Relaxed structures: LaNiBN

Films of LaNiBN with (100) faces were cut to different thicknesses. Each has the bulk's composition, and bare surfaces. The in-plane lattice was held at the bulk's, and all atoms relaxed.

LaNiBN (P4/nmm), relaxed in r2SCAN (VASP):
{"group": "P4/nmm", "origin": 2, "cell": {"a": 3.751, "c": 7.362}, "sites": [["B", "2c", 0.25, 0.25, 0.362], ["La", "2c", 0.25, 0.25, 0.8215], ["N", "2c", 0.25, 0.25, 0.1652], ["Ni", "2b", 0.25, 0.75, 0.5]]}

The (100) surface of LaNiBN (P4/nmm), 3.7 Å film, relaxed in r2SCAN (VASP):
8
Lattice="3.7508 0 0 0 7.3633 0 0 0 14.8577" pbc="T T F"
La 1.875 1.284 6.49
B 1.875 4.81 6.65
Ni 0 3.913 6.707
N 1.875 6.225 6.837
N 0 1.139 8.021
B 0 2.553 8.208
Ni 1.875 3.45 8.151
La 0 6.079 8.367

The (100) surface of LaNiBN (P4/nmm), 3.7 Å film, relaxed in PBEsol (VASP):
8
Lattice="3.7154 0 0 0 7.3235 0 0 0 14.8577" pbc="T T F"
La 1.858 1.285 6.514
B 1.858 4.783 6.641
Ni 0 3.879 6.691
N 1.858 6.204 6.819
N 0 1.12 8.038
B 0 2.54 8.217
Ni 1.858 3.444 8.167
La 0 6.039 8.344

The (100) surface of LaNiBN (P4/nmm), 5.6 Å film, relaxed in r2SCAN (VASP):
12
Lattice="3.7508 0 0 0 7.3633 0 0 0 16.7154" pbc="T T F"
La 1.875 1.304 6.52
B 1.875 4.782 6.542
N 1.875 6.15 6.545
Ni 0 3.737 6.722
N 0 1.118 8.358
B 0 2.569 8.358
Ni 1.875 3.606 8.358
La 0 6.058 8.358
Ni 0 3.737 9.993
La 1.875 1.304 10.195
B 1.875 4.782 10.174
N 1.875 6.15 10.17

The (100) surface of LaNiBN (P4/nmm), 5.6 Å film, relaxed in PBEsol (VASP):
12
Lattice="3.7154 0 0 0 7.3235 0 0 0 16.7154" pbc="T T F"
La 1.858 1.271 6.554
B 1.858 4.753 6.568
N 1.858 6.13 6.556
Ni 0 3.729 6.719
N 0 1.109 8.358
B 0 2.565 8.358
Ni 1.858 3.587 8.358
La 0 6.022 8.358
Ni 0 3.729 9.996
B 1.858 4.753 10.148
La 1.858 1.271 10.161
N 1.858 6.13 10.16

The (100) surface of LaNiBN (P4/nmm), 7.4 Å film, relaxed in r2SCAN (VASP):
16
Lattice="3.7508 0 0 0 7.3633 0 0 0 18.5731" pbc="T T F"
La 1.875 1.339 6.471
B 1.875 4.757 6.544
N 1.875 6.139 6.598
Ni 0 3.782 6.691
N 0 1.172 8.183
B 0 2.621 8.326
La 0 6.05 8.348
Ni 1.875 3.662 8.421
La 1.875 1.313 10.225
Ni 0 3.702 10.152
B 1.875 4.743 10.247
N 1.875 6.191 10.39
Ni 1.875 3.581 11.882
N 0 1.224 11.975
B 0 2.606 12.029
La 0 6.024 12.102

The (100) surface of LaNiBN (P4/nmm), 7.4 Å film, relaxed in PBEsol (VASP):
16
Lattice="3.7154 0 0 0 7.3235 0 0 0 18.5731" pbc="T T F"
La 1.858 1.307 6.511
B 1.858 4.76 6.588
N 1.858 6.149 6.616
Ni 0 3.784 6.71
N 0 1.166 8.2
B 0 2.617 8.342
Ni 1.858 3.649 8.415
La 0 6.031 8.376
La 1.858 1.293 10.197
Ni 0 3.675 10.158
B 1.858 4.707 10.231
N 1.858 6.158 10.373
Ni 1.858 3.54 11.863
N 0 1.174 11.957
B 0 2.563 11.985
La 0 6.016 12.062
